Relaxed structures: ZrCoP

In ZrCoP, every Co atom was replaced by Fe, Ni, Cu or Zn. Each began in the structure of ZrCoP, and the atoms and the lattice relaxed within its symmetry.

ZrZnP (P-62m), held on the lattice of ZrCoP, relaxed in PBE (GPAW):
{"group": "P-62m", "cell": {"a": 6.276, "c": 3.708}, "sites": [["P", "1b", 0, 0, 0.5], ["P", "2c", "1/3", "2/3", 0], ["Zn", "3f", 0, 0.2548, 0], ["Zr", "3g", 0, 0.6056, 0.5]]}
